Relaxed structures from a DFT study of K on Si's site in Si2ON2 (Cmc21)

They can include metastable forms and reference structures, such as a clean host or a free molecule. Learned potentials proposed many of the starting structures, and made any amorphous part.

A periodic cell (KN32O16Si31, charge -1), relaxed in DD-RSH-CAM:
80
Lattice="8.8846 -5.5009 0 -8.8846 -5.5009 0 0 -5.5009 -9.712" pbc="T T T"
O -4.357 -13.002 -9.556
Si 2.868 -12.865 -9.578
K -4.65 -10.475 -9.589
Si 1.53 -10.17 -9.64
O -0.07 -9.903 -9.559
Si 2.854 -7.506 -9.594
O 4.476 -12.44 -9.531
N 7.121 -11.679 -9.064
N -2.135 -14.488 -9.008
N -2.039 -11.675 -8.984
N -2.526 -8.888 -8.971
N 2.587 -14.256 -8.811
N -6.666 -11.751 -8.81
N 1.94 -11.613 -8.848
N 2.415 -8.981 -8.85
Si 6.093 -9.121 -7.38
Si -1.61 -11.815 -7.313
Si -2.89 -9.016 -7.281
Si -1.466 -6.305 -7.344
Si 1.69 -6.289 -7.283
Si 1.56 -11.797 -7.197
O 4.496 -9.355 -7.21
Si 2.878 -9.078 -7.207
Si -6.055 -8.988 -7.228
O -0.04 -12.029 -7.066
O 0.08 -6.544 -7.063
O -4.439 -9.265 -6.96
N -2.496 -13.106 -6.58
N -2.022 -10.32 -6.568
N -2.43 -7.527 -6.562
N 6.94 -10.345 -6.548
N 2.376 -13.038 -6.365
N -6.867 -10.3 -6.433
N 2.015 -10.329 -6.383
N 2.449 -7.613 -6.404
Si -1.647 -10.219 -4.9
Si 5.923 -7.491 -4.921
Si -2.897 -7.421 -4.901
Si -1.607 -4.691 -4.87
Si 2.775 -7.431 -4.758
Si 1.554 -4.644 -4.813
Si 1.518 -10.173 -4.746
O -0.08 -9.994 -4.663
Si -6.069 -7.38 -4.738
O 4.374 -7.228 -4.601
O -4.465 -7.138 -4.635
O -0.045 -4.384 -4.622
N -2.07 -11.731 -4.178
N -2.524 -8.941 -4.159
N 6.28 -8.988 -4.119
N -2.002 -6.186 -4.111
N -6.492 -8.876 -3.997
N 1.951 -6.123 -4.008
N 1.962 -11.621 -3.904
N 2.269 -8.865 -3.944
Si -2.901 -9.098 -2.493
Si 7.185 -6.416 -2.523
Si -3.104 -3.601 -2.459
Si -1.632 -6.301 -2.448
Si 1.538 -6.243 -2.352
Si 2.823 -3.517 -2.355
Si 2.525 -9.019 -2.251
O 8.722 -6.822 -2.256
Si -7.507 -6.349 -2.284
O 4.171 -9.392 -2.174
O -4.473 -9.295 -2.238
O -0.058 -6.434 -2.189
N -2.024 -10.395 -1.788
N -2.417 -7.633 -1.715
N 6.245 -7.61 -1.727
N -2.18 -4.844 -1.666
N 1.315 -10.224 -1.643
N -6.47 -7.536 -1.564
N 1.964 -4.776 -1.582
N 2.361 -7.496 -1.54
O 0.354 -9.932 -0.588
Si -1.278 -10.225 -0.251
Si -2.763 -7.556 -0.043
Si -1.634 -4.661 -0.033
Si -2.873 -1.847 -0.037

A periodic cell (KN32O16Si31, charge +1), relaxed in r2SCAN:
80
Lattice="8.8846 -5.5009 0 -8.8846 -5.5009 0 0 -5.5009 -9.712" pbc="T T T"
Si -2.795 -12.996 -9.705
Si 1.488 -10 -9.668
O 4.38 -12.543 -9.605
Si 7.399 -10.363 -9.594
O -0.087 -9.742 -9.611
O -4.358 -12.613 -9.497
O -0.012 -15.843 -9.015
N -2.417 -14.49 -8.956
N -1.867 -11.728 -8.977
N 1.955 -11.537 -8.985
N -2.634 -9.005 -8.954
N 6.763 -11.792 -8.89
N -5.981 -10.242 -8.861
N 2.402 -8.741 -8.942
N -6.532 -11.37 -8.759
Si -1.512 -11.857 -7.289
Si 1.659 -11.822 -7.302
Si -2.871 -9.147 -7.252
Si 6.054 -9.099 -7.29
Si 2.867 -9.008 -7.281
Si -1.628 -6.391 -7.273
Si -5.997 -9.285 -7.218
Si 1.454 -6.286 -7.199
O 0.08 -12.19 -7.141
O 4.446 -9.327 -7.121
O -0.052 -6.808 -7.091
O -4.428 -9.54 -6.928
N 2.547 -13.161 -6.659
N 1.999 -10.311 -6.552
N -2.433 -13.094 -6.529
N -1.882 -10.355 -6.534
N 6.908 -10.378 -6.505
N -2.523 -7.645 -6.499
N 2.482 -7.504 -6.534
N 1.798 -4.806 -6.437
Si 1.629 -10.179 -4.855
Si -6.028 -7.481 -4.911
Si 2.902 -7.404 -4.864
Si 6.026 -7.412 -4.863
Si -1.508 -10.207 -4.849
Si -2.879 -7.501 -4.834
Si -1.648 -4.693 -4.838
Si 1.477 -4.647 -4.791
O 4.46 -7.001 -4.652
O 0.053 -9.841 -4.643
O -4.46 -7.212 -4.613
O -0.083 -4.35 -4.5
N 1.93 -11.746 -4.197
N -1.9 -11.71 -4.091
N -6.406 -8.964 -4.064
N -2.438 -8.985 -4.068
N 2.566 -8.916 -4.146
N 6.301 -8.947 -4.116
N -2.001 -6.214 -4.101
N 1.904 -6.177 -4.14
Si -7.327 -6.269 -2.465
Si 1.522 -6.33 -2.529
Si -2.742 -9.159 -2.386
Si 2.803 -9.14 -2.419
Si 7.383 -6.396 -2.416
Si -1.646 -6.311 -2.444
Si -2.945 -3.575 -2.443
Si 2.985 -3.554 -2.423
O -4.347 -9.419 -2.158
O -0.032 -6.483 -2.187
O 0.039 -1.334 -2.244
O 4.388 -9.332 -2.126
N 1.81 -10.284 -1.819
N -6.36 -7.556 -1.697
N -2.387 -7.635 -1.652
N 6.393 -7.603 -1.672
N 2.452 -7.526 -1.747
N -2.063 -4.844 -1.678
N -1.822 -10.39 -1.611
N 2.212 -4.953 -1.537
Si 3.017 -6.536 -0.509
K 0.373 -8.193 -0.212
Si -5.921 -7.331 -0.072
Si -1.666 -4.688 -0.025
Si -2.923 -1.991 -0.022

A periodic cell (KN32O16Si31, charge -1, atomic moments summing to 1.4 μB), relaxed in r2SCAN:
80
Lattice="8.8846 -5.5009 0 -8.8846 -5.5009 0 0 -5.5009 -9.712" pbc="T T T"
Si -2.88 -12.978 -9.701
Si -1.579 -10.218 -9.701
O 4.512 -12.444 -9.631
Si 7.344 -10.328 -9.579
O -4.423 -12.54 -9.514
O 0.009 -9.893 -9.485
O -0.103 -15.644 -8.982
N 2.698 -14.381 -8.995
N -1.901 -11.754 -8.953
N 2 -11.668 -8.977
N 6.323 -9 -8.959
N 2.558 -8.941 -8.987
N 1.785 -6.44 -8.979
N -2.554 -9.02 -8.942
N -2.003 -6.321 -8.886
Si -5.984 -9.098 -7.375
Si -1.535 -11.872 -7.27
Si 1.641 -11.833 -7.297
Si 6.008 -9.119 -7.27
Si 2.866 -9.044 -7.286
Si 1.499 -6.296 -7.328
Si -2.884 -9.138 -7.248
Si -1.569 -6.386 -7.248
O 0.052 -12.196 -7.106
O 4.43 -9.377 -6.988
O -4.434 -9.472 -6.931
O -0.022 -6.703 -6.901
N -6.943 -10.307 -6.583
N 2.483 -7.541 -6.551
N -2.446 -13.116 -6.514
N 2.546 -13.074 -6.541
N -1.908 -10.368 -6.515
N 6.887 -10.38 -6.504
N 1.948 -10.308 -6.547
N -2.493 -7.64 -6.489
Si 1.606 -10.177 -4.858
Si -5.99 -7.444 -4.873
Si 2.89 -7.415 -4.896
Si -1.568 -4.709 -4.86
Si 1.591 -4.672 -4.918
Si -1.538 -10.213 -4.838
Si -2.857 -7.483 -4.828
Si 6.042 -7.453 -4.843
O 0.028 -9.865 -4.605
O -4.421 -7.139 -4.568
O 4.471 -7.103 -4.638
O 0.009 -4.374 -4.639
N -1.916 -11.718 -4.076
N 1.951 -11.705 -4.132
N -6.365 -8.954 -4.126
N -2.453 -8.982 -4.058
N 6.397 -8.971 -4.093
N 2.537 -8.924 -4.127
N -1.944 -6.217 -4.095
N 1.987 -6.163 -4.137
Si 1.638 -6.289 -2.476
Si 2.923 -3.57 -2.461
Si -2.799 -9.157 -2.378
Si 2.874 -9.06 -2.422
Si 7.364 -6.39 -2.398
Si -7.305 -6.345 -2.429
Si -1.562 -6.349 -2.44
Si -2.863 -3.615 -2.423
O 0.04 -6.596 -2.26
O -4.394 -9.423 -2.18
O 4.446 -9.399 -2.168
O 0.035 -1.286 -2.225
N 1.824 -10.264 -1.882
N -6.307 -7.557 -1.722
N 6.45 -7.643 -1.659
N 2.52 -7.53 -1.699
N -1.961 -4.871 -1.659
N 1.975 -4.79 -1.697
N -1.873 -10.391 -1.602
N -2.401 -7.632 -1.642
K 0.213 -8.041 -0.175
Si 2.984 -7.431 -0.013
Si 1.606 -4.669 -0.021
Si -2.866 -1.997 -0.001
Si 2.896 -1.908 -0.045
